Relaxed structures from a DFT study of interstitial Mo in HfO2 (P42/nmc)

They can include metastable forms and reference structures, such as a clean host or a free molecule. Learned potentials proposed many of the starting structures, and made any amorphous part.

A periodic cell (Hf20MoO40, charge +5, net moment 1 μB), relaxed in DD-RSH-CAM:
61
Lattice="3.5764 7.1528 -5.2019 3.5764 7.1528 5.2019 7.1528 -3.5764 -5.2019" pbc="T T T"
O 9.808 2.792 -7.917
O 7.965 4.496 -7.569
Hf 9.773 4.477 -6.487
Hf 6.251 4.581 -6.423
O 6.262 6.568 -5.559
O 6.301 2.736 -5.404
O 9.827 2.68 -5.391
O 9.854 6.293 -5.365
O 13.483 9.818 -5.377
O 8.025 0.928 -5.029
O 4.543 4.461 -5.011
O 8.093 4.498 -5.029
O 11.595 8.142 -4.983
O 8.066 8.088 -4.766
Hf 8.071 2.717 -3.954
Mo 6.256 8.04 -3.973
Hf 7.838 -0.733 -3.876
Hf 4.633 2.685 -3.916
Hf 4.269 6.073 -3.851
Hf 11.655 6.374 -3.928
Hf 8.263 10.034 -3.863
Hf 8.31 6.148 -3.85
Hf 11.634 9.848 -3.818
O 6.274 6.196 -3.216
O 6.274 9.871 -3.188
O 2.753 2.652 -2.969
O 9.782 2.635 -2.783
O 6.358 2.76 -2.79
O 6.237 -1.052 -2.744
O 9.911 6.433 -2.733
O 9.877 9.712 -2.741
O 8.025 0.807 -2.384
O 4.627 0.909 -2.424
O 4.467 4.494 -2.375
O 8.119 4.579 -2.381
O 4.835 8.023 -2.404
O 7.711 8.015 -2.427
O 11.737 8.038 -2.368
O 8.087 11.616 -2.382
Hf 2.713 0.919 -1.777
Hf 6.296 4.428 -1.325
Hf 9.937 8.079 -1.282
Hf 6.266 11.697 -1.317
Hf 6.324 0.922 -1.247
Hf 2.718 4.425 -1.226
Hf 9.828 4.47 -1.234
Hf 6.276 8.06 -0.94
O 2.617 2.412 -0.347
O 6.329 6.172 -0.273
O 6.211 9.946 -0.282
O 6.207 2.724 -0.187
O 9.852 6.263 -0.165
O 8.106 4.405 0.22
O 4.405 4.5 0.199
O 4.471 8.066 0.242
O 8.088 8.059 0.229
O 0.848 0.877 0.478
Hf 8.062 6.171 1.273
Hf 4.356 6.284 1.294
O 6.238 6.316 2.244
O 4.37 8.054 2.792

A periodic cell (Hf20MoO40, charge +4), relaxed in DD-RSH-CAM:
61
Lattice="3.5764 7.1528 -5.2019 3.5764 7.1528 5.2019 7.1528 -3.5764 -5.2019" pbc="T T T"
O 9.825 2.758 -7.932
O 7.973 4.479 -7.571
Hf 9.76 4.497 -6.505
Hf 6.258 4.545 -6.422
O 6.294 6.598 -5.49
O 6.3 2.705 -5.419
O 9.834 2.72 -5.408
O 9.858 6.258 -5.395
O 13.447 9.744 -5.407
O 8.071 0.921 -5.033
O 4.602 4.47 -5.013
O 8.061 4.496 -5.032
O 11.526 8.118 -4.953
O 8.183 8.099 -4.778
Hf 7.9 -0.769 -3.888
Hf 4.6 2.704 -3.917
Hf 8.069 2.709 -3.937
Hf 4.31 6.102 -3.884
Hf 8.24 6.177 -3.873
Hf 11.621 6.36 -3.909
Mo 6.263 8.048 -3.94
Hf 11.629 9.852 -3.852
Hf 8.225 10.006 -3.891
O 6.266 6.095 -3.134
O 6.282 9.987 -3.104
O 2.73 2.633 -2.943
O 6.259 -1.091 -2.785
O 9.801 2.595 -2.825
O 6.336 2.793 -2.827
O 9.875 6.47 -2.774
O 9.863 9.724 -2.763
O 7.972 0.84 -2.377
O 4.63 0.907 -2.414
O 4.441 4.461 -2.387
O 8.167 4.542 -2.382
O 4.865 8.039 -2.412
O 7.665 8.026 -2.432
O 11.728 8.041 -2.369
O 8.123 11.65 -2.391
Hf 2.712 0.914 -1.769
Hf 6.316 4.481 -1.42
Hf 6.254 11.644 -1.414
Hf 9.952 8.067 -1.299
Hf 6.292 0.961 -1.185
Hf 9.852 4.438 -1.177
Hf 2.718 4.499 -1.24
Hf 6.27 8.064 -0.904
O 2.621 2.342 -0.262
O 6.287 6.16 -0.25
O 6.236 9.963 -0.251
O 6.243 2.804 -0.212
O 9.85 6.296 -0.192
O 8.163 4.433 0.24
O 4.331 4.491 0.201
O 8.056 8.058 0.244
O 4.498 8.068 0.263
O 0.75 0.861 0.461
Hf 8.097 6.19 1.286
Hf 4.391 6.26 1.291
O 6.263 6.327 2.268
O 4.364 8.053 2.808

A periodic cell (Hf20MoO40, charge +3, net moment 1 μB), relaxed in DD-RSH-CAM:
61
Lattice="3.5764 7.1528 -5.2019 3.5764 7.1528 5.2019 7.1528 -3.5764 -5.2019" pbc="T T T"
O 9.815 2.756 -8.012
O 8.014 4.5 -7.563
Hf 9.861 4.474 -6.579
Hf 6.279 4.524 -6.428
O 6.253 2.672 -5.461
O 9.868 2.726 -5.451
O 9.856 6.228 -5.418
O 6.268 6.445 -5.433
O 13.462 9.783 -5.439
O 8.094 0.941 -5.004
O 4.558 4.455 -5.004
O 8.023 4.46 -5.004
O 11.557 8.096 -4.964
O 8.118 8.06 -4.868
Hf 7.909 -0.744 -3.901
Hf 4.557 2.689 -3.911
Hf 8.067 2.7 -3.929
Hf 4.346 6.123 -3.904
Hf 8.219 6.142 -3.894
Hf 11.651 6.337 -3.903
Mo 6.268 8.056 -3.906
Hf 11.638 9.849 -3.888
Hf 8.197 9.991 -3.909
O 6.277 6.192 -2.966
O 6.27 9.915 -2.957
O 2.717 2.631 -2.881
O 9.819 2.603 -2.85
O 6.313 2.794 -2.857
O 6.243 -0.979 -2.807
O 9.886 6.363 -2.805
O 9.88 9.768 -2.823
O 4.581 0.928 -2.389
O 7.995 0.867 -2.373
O 4.435 4.486 -2.386
O 8.138 4.523 -2.374
O 4.663 8.043 -2.378
O 11.687 8.033 -2.358
O 7.883 8.057 -2.392
O 8.117 11.63 -2.389
Hf 2.711 0.909 -1.619
Hf 6.285 4.478 -1.392
Hf 9.839 8.072 -1.376
Hf 6.273 11.643 -1.388
Hf 6.284 0.908 -1.22
Hf 2.692 4.456 -1.227
Hf 9.853 4.481 -1.217
Hf 6.273 8.062 -0.997
O 2.677 2.523 -0.226
O 6.231 2.757 -0.244
O 6.298 6.19 -0.231
O 9.844 6.317 -0.217
O 6.245 9.93 -0.23
O 8.138 4.447 0.234
O 4.401 4.511 0.202
O 4.542 8.068 0.271
O 8.01 8.053 0.26
O 0.828 0.905 0.358
Hf 8.059 6.208 1.291
Hf 4.424 6.276 1.297
O 6.267 6.334 2.323
O 4.408 8.036 2.828

A periodic cell (Hf20MoO40, charge +2), relaxed in DD-RSH-CAM:
61
Lattice="3.5764 7.1528 -5.2019 3.5764 7.1528 5.2019 7.1528 -3.5764 -5.2019" pbc="T T T"
O 9.794 2.716 -8.029
O 8.016 4.501 -7.553
Hf 9.848 4.46 -6.58
Hf 6.27 4.48 -6.436
O 6.232 2.65 -5.463
O 9.87 2.713 -5.465
O 9.829 6.208 -5.43
O 6.268 6.352 -5.387
O 13.436 9.778 -5.448
O 8.085 0.935 -4.987
O 4.513 4.432 -4.998
O 8.017 4.426 -4.988
O 11.548 8.063 -4.956
O 8.11 8.046 -4.933
Hf 7.916 -0.772 -3.901
Hf 4.508 2.658 -3.909
Hf 8.047 2.68 -3.901
Hf 4.35 6.126 -3.911
Hf 8.18 6.134 -3.903
Hf 11.649 6.294 -3.902
Mo 6.262 8.045 -3.906
Hf 11.625 9.836 -3.913
Hf 8.173 9.968 -3.911
O 9.821 2.605 -2.858
O 6.276 2.758 -2.856
O 6.26 6.197 -2.879
O 6.26 9.89 -2.875
O 6.222 -0.935 -2.815
O 2.693 2.626 -2.843
O 9.874 6.299 -2.815
O 9.88 9.799 -2.826
O 4.524 0.919 -2.388
O 7.994 0.871 -2.365
O 4.422 4.478 -2.383
O 8.106 4.491 -2.367
O 4.568 8.041 -2.429
O 7.955 8.05 -2.426
O 8.099 11.613 -2.383
O 11.658 8.014 -2.35
Hf 2.683 0.892 -1.491
Hf 6.255 4.484 -1.374
Hf 9.825 8.057 -1.376
Hf 6.268 11.61 -1.375
Hf 6.248 0.887 -1.238
Hf 2.674 4.457 -1.234
Hf 9.85 4.476 -1.237
Hf 6.261 8.05 -1.12
O 2.683 2.586 -0.181
O 6.239 2.738 -0.245
O 6.286 6.208 -0.224
O 9.847 6.307 -0.229
O 6.235 9.888 -0.22
O 4.434 4.508 0.203
O 8.123 4.456 0.244
O 7.993 8.039 0.234
O 4.527 8.055 0.233
O 0.841 0.893 0.265
Hf 8.026 6.224 1.299
Hf 4.437 6.281 1.291
O 6.252 6.315 2.356
O 4.42 8.021 2.812

A periodic cell (Hf20MoO40, charge +1, net moment 1 μB), relaxed in DD-RSH-CAM:
61
Lattice="3.5764 7.1528 -5.2019 3.5764 7.1528 5.2019 7.1528 -3.5764 -5.2019" pbc="T T T"
O 9.82 2.723 -8.062
O 8.032 4.479 -7.573
Hf 9.861 4.456 -6.568
Hf 6.276 4.449 -6.478
O 6.232 2.648 -5.475
O 9.867 2.718 -5.473
O 6.253 6.253 -5.537
O 13.452 9.788 -5.478
O 9.822 6.215 -5.44
O 8.064 0.95 -5.007
O 4.486 4.406 -5.046
O 8.034 4.416 -5.007
O 11.533 8.076 -4.952
O 8.059 8.038 -4.833
Hf 4.374 6.117 -3.983
Hf 8.144 9.978 -3.985
Hf 7.945 -0.758 -3.935
Hf 4.487 2.682 -3.879
Hf 8.048 2.683 -3.91
Hf 8.155 6.124 -3.934
Hf 11.63 6.32 -3.892
Hf 11.625 9.836 -3.906
Mo 6.262 8.045 -3.577
O 6.253 5.999 -3.012
O 6.268 10.088 -3.008
O 2.664 2.581 -2.908
O 9.825 2.588 -2.882
O 6.271 2.772 -2.882
O 9.851 9.789 -2.863
O 6.246 -0.932 -2.822
O 9.855 6.289 -2.821
O 7.975 0.914 -2.364
O 4.392 4.431 -2.421
O 8.124 4.448 -2.364
O 11.643 8.034 -2.371
O 8.129 11.66 -2.421
O 4.526 0.946 -2.29
O 4.583 8.043 -2.265
O 7.939 8.036 -2.265
Hf 2.685 0.894 -1.388
Hf 6.233 4.47 -1.422
Hf 9.813 8.061 -1.366
Hf 6.289 11.626 -1.421
Hf 2.668 4.496 -1.275
Hf 6.266 0.883 -1.239
Hf 9.834 4.483 -1.238
Hf 6.261 8.047 -0.98
O 2.695 2.689 -0.336
O 6.223 2.73 -0.277
O 6.319 6.174 -0.256
O 6.203 9.921 -0.255
O 9.853 6.303 -0.238
O 4.459 4.537 0.156
O 8.141 4.443 0.251
O 8.01 8.039 0.338
O 4.511 8.056 0.338
O 0.887 0.903 0.371
Hf 8.048 6.201 1.311
Hf 4.459 6.262 1.326
O 6.282 6.351 2.296
O 4.421 7.983 2.914

A periodic cell (Hf20MoO40), relaxed in DD-RSH-CAM:
61
Lattice="3.5764 7.1528 -5.2019 3.5764 7.1528 5.2019 7.1528 -3.5764 -5.2019" pbc="T T T"
O 9.824 2.712 -8.078
O 8.04 4.481 -7.588
Hf 9.863 4.467 -6.558
Hf 6.279 4.422 -6.501
O 6.265 6.22 -5.59
O 6.23 2.644 -5.483
O 9.866 2.723 -5.479
O 9.815 6.23 -5.456
O 13.458 9.801 -5.494
O 4.492 4.407 -5.071
O 8.065 0.963 -5.028
O 8.033 4.406 -5.027
O 11.524 8.083 -4.954
O 8.022 8.041 -4.789
Hf 8.003 -0.768 -3.971
Hf 4.416 6.14 -4.004
Hf 8.1 6.137 -3.966
Hf 8.099 9.96 -4.012
Hf 4.471 2.699 -3.887
Hf 8.049 2.685 -3.915
Hf 11.609 6.327 -3.886
Hf 11.622 9.837 -3.911
Mo 6.261 8.043 -3.398
O 6.248 5.919 -3.032
O 6.274 10.168 -3.026
O 2.654 2.553 -2.935
O 9.834 2.601 -2.899
O 6.262 2.76 -2.9
O 9.841 9.797 -2.88
O 6.282 -0.932 -2.84
O 9.826 6.283 -2.839
O 7.989 0.947 -2.368
O 4.38 4.404 -2.435
O 8.11 4.414 -2.367
O 11.634 8.03 -2.387
O 8.14 11.688 -2.436
O 4.528 0.935 -2.239
O 4.56 8.012 -2.174
O 7.962 8.047 -2.175
Hf 6.213 4.457 -1.43
Hf 9.81 8.051 -1.358
Hf 6.309 11.642 -1.43
Hf 2.687 0.894 -1.35
Hf 6.291 0.885 -1.262
Hf 2.666 4.528 -1.299
Hf 9.809 4.482 -1.262
Hf 6.261 8.046 -0.907
O 2.684 2.724 -0.389
O 6.216 2.719 -0.295
O 6.326 6.14 -0.262
O 9.861 6.289 -0.254
O 6.197 9.955 -0.262
O 4.451 4.54 0.13
O 8.149 4.438 0.249
O 0.923 0.903 0.415
O 8.035 8.035 0.393
O 4.487 8.062 0.394
Hf 4.474 6.248 1.32
Hf 8.07 6.195 1.319
O 6.293 6.375 2.269
O 4.422 7.984 2.967

A periodic cell (Hf20MoO40, charge +4, net moment 2 μB), relaxed in DD-RSH-CAM:
61
Lattice="3.5764 7.1528 -5.2019 3.5764 7.1528 5.2019 7.1528 -3.5764 -5.2019" pbc="T T T"
O 9.796 2.712 -7.996
O 8.02 4.492 -7.577
Hf 9.864 4.458 -6.57
Hf 6.27 4.497 -6.446
O 6.269 6.396 -5.453
O 6.241 2.653 -5.439
O 9.859 2.708 -5.439
O 9.816 6.243 -5.418
O 13.493 9.808 -5.422
O 8.08 0.932 -5.018
O 4.523 4.416 -5.012
O 8.022 4.428 -5.021
O 11.579 8.102 -4.993
O 8.026 8.047 -4.816
Hf 7.84 -0.723 -3.907
Hf 4.557 2.644 -3.9
Hf 8.047 2.68 -3.945
Hf 4.297 6.051 -3.902
Hf 8.256 6.083 -3.91
Hf 11.663 6.344 -3.912
Mo 6.265 8.046 -3.907
Hf 11.625 9.834 -3.867
Hf 8.222 10.043 -3.904
O 6.262 6.285 -2.998
O 6.259 9.806 -2.995
O 2.707 2.64 -2.881
O 6.204 -0.944 -2.8
O 9.781 2.636 -2.82
O 6.316 2.728 -2.82
O 9.892 6.308 -2.802
O 9.877 9.804 -2.794
O 8.021 0.814 -2.391
O 4.545 0.927 -2.368
O 4.458 4.493 -2.395
O 8.078 4.548 -2.392
O 4.61 8.044 -2.364
O 7.91 8.048 -2.36
O 11.652 8.025 -2.374
O 8.063 11.6 -2.396
Hf 2.683 0.894 -1.596
Hf 9.807 8.055 -1.367
Hf 6.288 0.895 -1.274
Hf 6.262 4.442 -1.339
Hf 9.808 4.469 -1.274
Hf 6.26 11.652 -1.337
Hf 2.673 4.44 -1.245
Hf 6.261 8.048 -1.017
O 2.689 2.544 -0.249
O 6.183 2.71 -0.219
O 6.295 6.186 -0.244
O 9.86 6.271 -0.215
O 6.229 9.908 -0.242
O 8.094 4.414 0.209
O 4.426 4.526 0.189
O 8.008 8.024 0.27
O 4.513 8.07 0.269
O 0.929 0.892 0.382
Hf 8.011 6.175 1.288
Hf 4.388 6.297 1.302
O 6.237 6.3 2.319
O 4.399 8.014 2.833
